Relaxed structures: Sn2CGe

Hydrostatic pressure was applied to Sn2CGe. The atoms and the lattice relaxed at each pressure.

Sn2CGe (Pmm2), unstable to distortion according to a learned potential, relaxed in PBEsol (VASP):
{"group": "Pmm2", "cell": {"a": 3.248, "b": 4.308, "c": 6.055}, "sites": [["C", "1d", 0.5, 0.5, 0.4984], ["Ge", "1b", 0, 0.5, 0.312], ["Sn", "1a", 0, 0, 0.054], ["Sn", "1c", 0.5, 0, 0.6356]]}

Sn2CGe (Pmm2), at 1.5 GPa, relaxed in PBEsol (VASP):
{"group": "Pmm2", "cell": {"a": 3.229, "b": 4.293, "c": 5.987}, "sites": [["C", "1d", 0.5, 0.5, 0.5002], ["Ge", "1b", 0, 0.5, 0.3113], ["Sn", "1a", 0, 0, 0.0536], ["Sn", "1c", 0.5, 0, 0.6349]]}

Sn2CGe (Pmm2), at 3 GPa, relaxed in PBEsol (VASP):
{"group": "Pmm2", "cell": {"a": 3.21, "b": 4.278, "c": 5.929}, "sites": [["C", "1d", 0.5, 0.5, 0.5017], ["Ge", "1b", 0, 0.5, 0.3105], ["Sn", "1a", 0, 0, 0.0535], ["Sn", "1c", 0.5, 0, 0.6343]]}

Sn2CGe (Pmm2), at 4.5 GPa, relaxed in PBEsol (VASP):
{"group": "Pmm2", "cell": {"a": 3.192, "b": 4.267, "c": 5.872}, "sites": [["C", "1d", 0.5, 0.5, 0.5033], ["Ge", "1b", 0, 0.5, 0.3099], ["Sn", "1a", 0, 0, 0.0534], ["Sn", "1c", 0.5, 0, 0.6335]]}
